Relaxed structures: ZnSiN2

In ZnSiN2, every Zn atom was replaced by Mg or Cd. Each began in the structure of ZnSiN2, and the atoms and the lattice relaxed within its symmetry.

ZnSiN2 (P-6m2), unstable to distortion according to a learned potential, relaxed in r2SCAN+D3(BJ) (VASP):
{"group": "P-6m2", "cell": {"a": 3.121, "c": 5.403}, "sites": [["N", "1d", "1/3", "2/3", 0.5], ["N", "1e", "2/3", "1/3", 0], ["Si", "1a", 0, 0, 0], ["Zn", "1b", 0, 0, 0.5]]}

ZnSiN2 (P-6m2), unstable to distortion according to a learned potential, relaxed in LDA (GPAW):
{"group": "P-6m2", "cell": {"a": 3.095, "c": 5.335}, "sites": [["N", "1d", "1/3", "2/3", 0.5], ["N", "1e", "2/3", "1/3", 0], ["Si", "1a", 0, 0, 0], ["Zn", "1b", 0, 0, 0.5]]}

MgSiN2 (P-6m2), unstable to distortion according to a learned potential, relaxed in r2SCAN+D3(BJ) (VASP):
{"group": "P-6m2", "cell": {"a": 3.201, "c": 5.749}, "sites": [["Mg", "1b", 0, 0, 0.5], ["N", "1d", "1/3", "2/3", 0.5], ["N", "1e", "2/3", "1/3", 0], ["Si", "1a", 0, 0, 0]]}

MgSiN2 (P-6m2), unstable to distortion according to a learned potential, relaxed in LDA (GPAW):
{"group": "P-6m2", "cell": {"a": 3.188, "c": 5.686}, "sites": [["Mg", "1b", 0, 0, 0.5], ["N", "1d", "1/3", "2/3", 0.5], ["N", "1e", "2/3", "1/3", 0], ["Si", "1a", 0, 0, 0]]}

CdSiN2 (P-6m2), unstable to distortion according to a learned potential, relaxed in r2SCAN+D3(BJ) (VASP):
{"group": "P-6m2", "cell": {"a": 3.371, "c": 5.777}, "sites": [["Cd", "1b", 0, 0, 0.5], ["N", "1d", "1/3", "2/3", 0.5], ["N", "1e", "2/3", "1/3", 0], ["Si", "1a", 0, 0, 0]]}

CdSiN2 (P-6m2), unstable to distortion according to a learned potential, relaxed in PBE+D3(BJ) (Quantum ESPRESSO):
{"group": "P-6m2", "cell": {"a": 3.38, "c": 5.789}, "sites": [["Cd", "1b", 0, 0, 0.5], ["N", "1d", "1/3", "2/3", 0.5], ["N", "1e", "2/3", "1/3", 0], ["Si", "1a", 0, 0, 0]]}

CdSiN2 (P-6m2), unstable to distortion according to a learned potential, relaxed in LDA (GPAW):
{"group": "P-6m2", "cell": {"a": 3.321, "c": 5.659}, "sites": [["Cd", "1b", 0, 0, 0.5], ["N", "1d", "1/3", "2/3", 0.5], ["N", "1e", "2/3", "1/3", 0], ["Si", "1a", 0, 0, 0]]}

CdSiN2 (P-6m2), held on the lattice of ZnSiN2, relaxed in r2SCAN+D3(BJ) (VASP):
{"group": "P-6m2", "cell": {"a": 3.121, "c": 5.402}, "sites": [["Cd", "1b", 0, 0, 0.5], ["N", "1d", "1/3", "2/3", 0.5], ["N", "1e", "2/3", "1/3", 0], ["Si", "1a", 0, 0, 0]]}

CdSiN2 (P-6m2), held on the lattice of ZnSiN2, relaxed in LDA (GPAW):
{"group": "P-6m2", "cell": {"a": 3.095, "c": 5.335}, "sites": [["Cd", "1b", 0, 0, 0.5], ["N", "1d", "1/3", "2/3", 0.5], ["N", "1e", "2/3", "1/3", 0], ["Si", "1a", 0, 0, 0]]}
